Relaxed structures: MoNi2

In MoNi2, every Ni atom was replaced by Cu, Ru or Au. Each began in the structure of MoNi2, and the atoms and the lattice relaxed within its symmetry.

MoNi2 (C2/c), relaxed in SOGGA (VASP):
{"group": "C2/c", "cell": {"a": 7.752, "b": 4.37, "c": 4.935, "beta": 121.88}, "sites": [["Mo", "4e", 0, 0.0742, 0.25], ["Ni", "8f", 0.1646, 0.4289, 0.7502]]}

MoNi2 (C2/c), relaxed in r2SCAN+rVV10 (our DFT code):
{"group": "C2/c", "cell": {"a": 7.795, "b": 4.369, "c": 4.954, "beta": 121.8}, "sites": [["Mo", "4e", 0, 0.0711, 0.25], ["Ni", "8f", 0.1646, 0.4319, 0.75]]}

MoCu2 (C2/c), relaxed in SOGGA (VASP):
{"group": "C2/c", "cell": {"a": 7.645, "b": 4.684, "c": 4.623, "beta": 112.87}, "sites": [["Cu", "8f", 0.1679, 0.4061, 0.2812], ["Mo", "4e", 0, 0.1118, 0.75]]}

MoCu2 (C2/c), relaxed in r2SCAN+rVV10 (our DFT code):
{"group": "C2/c", "cell": {"a": 7.648, "b": 4.702, "c": 4.612, "beta": 111.42}, "sites": [["Cu", "8f", 0.1683, 0.4035, 0.2849], ["Mo", "4e", 0, 0.1167, 0.75]]}

MoRu2 (C2/c), relaxed in PBEsol (our DFT code):
{"group": "C2/c", "cell": {"a": 8.221, "b": 4.718, "c": 5.112, "beta": 122.21}, "sites": [["Mo", "4e", 0, 0.0835, 0.25], ["Ru", "8f", 0.1681, 0.4186, 0.7584]]}

MoRu2 (C2/c), relaxed in SOGGA (VASP):
{"group": "C2/c", "cell": {"a": 8.197, "b": 4.705, "c": 5.1, "beta": 122.17}, "sites": [["Mo", "4e", 0, 0.0837, 0.25], ["Ru", "8f", 0.168, 0.4185, 0.7582]]}

MoRu2 (C2/c), relaxed in r2SCAN+rVV10 (our DFT code):
{"group": "C2/c", "cell": {"a": 8.244, "b": 4.725, "c": 5.128, "beta": 122.24}, "sites": [["Mo", "4e", 0, 0.0829, 0.25], ["Ru", "8f", 0.1682, 0.4191, 0.7594]]}

MoAu2 (C2/c), unstable to distortion according to a learned potential, relaxed in SOGGA (VASP):
{"group": "C2/c", "cell": {"a": 8.415, "b": 4.913, "c": 5.275, "beta": 118.07}, "sites": [["Au", "8f", 0.1674, 0.4129, 0.2497], ["Mo", "4e", 0, 0.0859, 0.75]]}

MoAu2 (C2/c), unstable to distortion according to a learned potential, relaxed in r2SCAN+rVV10 (our DFT code):
{"group": "C2/c", "cell": {"a": 8.431, "b": 4.959, "c": 5.241, "beta": 115.69}, "sites": [["Au", "8f", 0.168, 0.4074, 0.2543], ["Mo", "4e", 0, 0.0957, 0.75]]}

MoRu2 (C2/c), held on the lattice of MoNi2, relaxed in PBEsol (our DFT code):
{"group": "C2/c", "cell": {"a": 7.768, "b": 4.383, "c": 4.945, "beta": 121.86}, "sites": [["Mo", "4e", 0, 0.0808, 0.25], ["Ru", "8f", 0.1678, 0.4206, 0.7573]]}

MoRu2 (C2/c), held on the lattice of MoNi2, relaxed in SOGGA (VASP):
{"group": "C2/c", "cell": {"a": 7.752, "b": 4.37, "c": 4.935, "beta": 121.88}, "sites": [["Mo", "4e", 0, 0.0808, 0.25], ["Ru", "8f", 0.1677, 0.4206, 0.7571]]}

MoRu2 (C2/c), held on the lattice of MoNi2, relaxed in r2SCAN+rVV10 (our DFT code):
{"group": "C2/c", "cell": {"a": 7.795, "b": 4.369, "c": 4.954, "beta": 121.8}, "sites": [["Mo", "4e", 0, 0.0795, 0.25], ["Ru", "8f", 0.1677, 0.4218, 0.7581]]}
